Magnetic moments of Rb2Mn3SnF12 (R-3m)

The starting structure is that of Cs2Cu3SnF12 (R-3m), with Cu replaced by Mn, and Cs replaced by Rb.

VASP relaxed the atoms and the lattice in PBE+U, with PBE PAW potentials (F, Mn_pv, Rb_sv, Sn_d), a 520 eV cutoff, Gaussian smearing of 0.05 eV, U = 3.9 eV on Mn d and 4×4×4 k-points along the computed cell's own vectors. r2SCAN was run once at that geometry, with no U, from the same starting spins. The spins are collinear and spin–orbit coupling is left out, so no moment has an orbital part. An atom's moment is the part within a sphere round it, so the atoms' moments needn't add up to the cell's. In a test, such moments on V to Ni lay typically 0.2 to 0.4 μB from measured ordered moments. In a test, a search of spin orders like the one below ended with antiparallel spins for three in four known antiferromagnets, and with parallel ones for seven in eight ferromagnets.

Computing times, on virtual CPUs of a shared server
Method | k-points | Work | Runs | Total CPU time
PBE+U (VASP) | 4×4×4 | 1 cell of 18 atoms, relaxed | 5 | 2.6 h
r2SCAN (VASP) | 4×4×4 | 1 cell of 18 atoms, fixed geometry | 1 | 1.7 h
A total includes any relaxation, mostly from another method's geometry, and further runs for band edges, spin states, other properties or references, whose cells and meshes can differ.

A machine-learned potential finds that the relaxed structure, once disturbed, distorts and gains about 13 meV per atom or more. The PBE+U formation energy is against the pure elements, each relaxed by the same method but with no U on Mn. It includes the fitted corrections of Wang et al. (2021) that the Materials Project uses: −0.462 eV for each F and −1.668 eV for each Mn. In a test on known compounds, such values lay typically 0.05 eV per atom from measured enthalpies, and over 0.18 in one case of ten. It doesn't show whether the crystal is stable against other compounds.

The crystal is trigonal (R-3m). Its 18-atom cell in fractional coordinates:
a, b, c = 7.979, 7.979, 7.979 Å; α, β, γ = 57.28°, 57.28°, 57.28°
F 0.5801 0.1737 0.1737
F 0.1737 0.1737 0.5801
F 0.1737 0.5801 0.1737
F 0.4199 0.8263 0.8263
F 0.8263 0.8263 0.4199
F 0.8263 0.4199 0.8263
F 0.1934 0.5682 0.5682
F 0.5682 0.5682 0.1934
F 0.5682 0.1934 0.5682
F 0.8066 0.4318 0.4318
F 0.4318 0.4318 0.8066
F 0.4318 0.8066 0.4318
Mn 0.5 0.5 0
Mn 0.5 0 0.5
Mn 0 0.5 0.5
Rb 0.0942 0.0942 0.0942
Rb 0.9058 0.9058 0.9058
Sn 0.5 0.5 0.5

Spin moments in μB, in the same order of atoms:
PBE+U: 0.04 0.00 0.00 0.04 0.00 0.00 −0.01 0.01 0.01 −0.01 0.01 0.01 4.67 4.67 −4.66 0.00 0.00 0.01
r2SCAN: 0.06 0.00 0.00 0.06 0.00 0.00 −0.01 0.02 0.02 −0.01 0.02 0.02 4.61 4.61 −4.60 0.00 0.00 0.01

Net spin moment of the 18-atom cell: PBE+U gives 5.00 μB, r2SCAN gives 5.00 μB
Formation energy: PBE+U gives −2.964 eV/atom
Volume: PBE+U gives 18.70 Å³ per atom

In PBE+U the state given has antiparallel spins that don't cancel, and a gap at the computed k-points. Its spins started with sizes of 5 μB on Mn. The crystal was first relaxed from a start with parallel spins, and one other pattern of signs was then tried at that geometry. That lay 9 meV per atom of Mn below the first state, so it was relaxed in its turn and is the one given. The first had parallel spins, with a net moment of 15.00 μB for this cell. So small a difference leaves the true order open. The relaxation kept the symmetry of the atoms and their starting spins. Any distortions of under 0.02 Å were then averaged out.